Magnetic moments of SrCr2SiO6 (Cc)

The starting structure is that of CaAl2SiO6 (Cc), with Al replaced by Cr, and Ca replaced by Sr.

Method
VASP relaxed the atoms and the lattice in PBE+U, with PBE PAW potentials (O, Si, Cr_pv, Sr_sv), a 520 eV cutoff, Gaussian smearing of 0.05 eV, U = 3.7 eV on Cr d and 3×3×5 k-points along the computed cell's own vectors. r2SCAN was run once at that geometry, with no U, from the same starting spins. Its potential for Cr has the 3p shell in the core. The spins are collinear and spin–orbit coupling is left out, so no moment has an orbital part. An atom's moment is the part within a sphere round it, so the atoms' moments needn't add up to the cell's. In a test, such moments on V to Ni lay typically 0.2 to 0.4 μB from measured ordered moments. In a test, a search of spin orders like the one below ended with antiparallel spins for three in four known antiferromagnets, and with parallel ones for seven in eight ferromagnets.

Computing times, on virtual CPUs of a shared Intel Xeon server
Method | k-points | Work | Runs | Total CPU time
PBE+U (VASP) | 3×3×5 | 1 cell of 20 atoms, relaxed | 6 | 95 min
r2SCAN (VASP) | 3×3×5 | 1 cell of 20 atoms, fixed geometry | 1 | 36 min
A total includes any relaxation, mostly from another method's geometry, and further runs for band edges, spin states, other properties or references, whose cells and meshes can differ.

The PBE+U formation energy is against the pure elements, each relaxed by the same method but with no U on Cr. It includes the fitted corrections of Wang et al. (2021) that the Materials Project uses: −0.687 eV for each O and −1.999 eV for each Cr. In a test on known compounds, such values lay typically 0.05 eV per atom from measured enthalpies, and over 0.18 in one case of ten. It doesn't show whether the crystal is stable against other compounds.

Structure
The crystal is monoclinic (Cc). Its 20-atom cell in POSCAR format:
SrCr2SiO6
1.0
5.3558 -4.5577 0.0099
5.3558 4.5577 0.0099
-1.6042 0 5.1419
O Si Cr Sr
12 2 4 2
Direct
0.1605 0.0203 0.1398
0.6407 0.0916 0.3026
0.381 0.3445 0.925
0.9698 0.799 0.3745
0.9086 0.4022 0.2918
0.6597 0.6761 0.523
0.799 0.9698 0.8745
0.4022 0.9086 0.7918
0.6761 0.6597 0.023
0.0203 0.1605 0.6398
0.0916 0.6407 0.8026
0.3445 0.381 0.425
0.8166 0.632 0.3154
0.632 0.8166 0.8154
0.3772 0.1621 0.1367
0.1621 0.3772 0.6367
0.9076 0.0767 0.2667
0.0767 0.9076 0.7667
0.308 0.6657 0.2244
0.6657 0.308 0.7244

Spin moments in μB, in the same order of atoms:
PBE+U: −0.03 −0.01 −0.03 −0.03 −0.02 0.00 −0.03 −0.02 0.00 −0.03 −0.01 −0.03 0.00 0.00 2.92 2.92 2.98 2.98 0.01 0.01
r2SCAN: −0.01 0.02 0.00 −0.01 0.00 0.00 −0.01 0.00 0.00 −0.01 0.02 0.00 0.00 0.00 2.83 2.83 2.95 2.95 0.01 0.01

Results
Property | Method and value
Net spin moment of the 20-atom cell | PBE+U gives 12.00 μB, r2SCAN gives 12.00 μB
Formation energy | PBE+U gives −2.730 eV/atom
Volume | PBE+U gives 12.56 Å³ per atom

In PBE+U the state given has parallel spins, and a gap at the computed k-points. Its spins started with sizes of 4 μB on Cr. The crystal was first relaxed from a start with parallel spins, and two other patterns of signs were then tried at that geometry. The first state is the one given. The nearest other had antiparallel spins that cancel, and lay 10 meV per atom of Cr above it. An order that wasn't tried may lie lower. The relaxation kept the symmetry of the atoms and their starting spins. Any distortions of under 0.02 Å were then averaged out.